Relaxed structures: RhCo3N

In RhCo3N, one N atom in 8 was replaced by C or O. All runs used one cell of 40 atoms, in which the atoms and the lattice relaxed.

RhCo3N (Pm-3m), spin-polarized, relaxed in r2SCAN:
{"group": "Pm-3m", "cell": {"a": 3.762}, "sites": [["Co", "3c", 0, 0.5, 0.5], ["N", "1b", 0.5, 0.5, 0.5], ["Rh", "1a", 0, 0, 0]]}

C substituting for N in RhCo3N (Pm-3m), 1 in 8, spin-polarized, relaxed in r2SCAN:
{"group": "Pm-3m", "cell": {"a": 7.532}, "sites": [["C", "1a", 0, 0, 0], ["Co", "6e", 0, 0, 0.2492], ["Co", "6f", 0.2501, 0.5, 0.5], ["Co", "12h", 0, 0.2498, 0.5], ["N", "1b", 0.5, 0.5, 0.5], ["N", "3c", 0, 0.5, 0.5], ["N", "3d", 0, 0, 0.5], ["Rh", "8g", 0.2495, 0.2495, 0.2495]]}

C substituting for N in RhCo3N (Pm-3m), 1 in 8, spin-polarized, relaxed in PBEsol:
{"group": "Pm-3m", "cell": {"a": 7.465}, "sites": [["C", "1a", 0, 0, 0], ["Co", "6e", 0, 0, 0.2496], ["Co", "6f", 0.25, 0.5, 0.5], ["Co", "12h", 0, 0.2499, 0.5], ["N", "1b", 0.5, 0.5, 0.5], ["N", "3c", 0, 0.5, 0.5], ["N", "3d", 0, 0, 0.5], ["Rh", "8g", 0.2498, 0.2498, 0.2498]]}

O substituting for N in RhCo3N (Pm-3m), 1 in 8, spin-polarized, relaxed in r2SCAN:
{"group": "Pm-3m", "cell": {"a": 7.53}, "sites": [["Co", "6e", 0, 0, 0.2561], ["Co", "6f", 0.2501, 0.5, 0.5], ["Co", "12h", 0, 0.2508, 0.5], ["N", "1b", 0.5, 0.5, 0.5], ["N", "3c", 0, 0.5, 0.5], ["N", "3d", 0, 0, 0.5], ["O", "1a", 0, 0, 0], ["Rh", "8g", 0.2492, 0.2492, 0.2492]]}

O substituting for N in RhCo3N (Pm-3m), 1 in 8, spin-polarized, relaxed in PBEsol:
{"group": "Pm-3m", "cell": {"a": 7.472}, "sites": [["Co", "6e", 0, 0, 0.2561], ["Co", "6f", 0.25, 0.5, 0.5], ["Co", "12h", 0, 0.2506, 0.5], ["N", "1b", 0.5, 0.5, 0.5], ["N", "3c", 0, 0.5, 0.5], ["N", "3d", 0, 0, 0.5], ["O", "1a", 0, 0, 0], ["Rh", "8g", 0.2492, 0.2492, 0.2492]]}
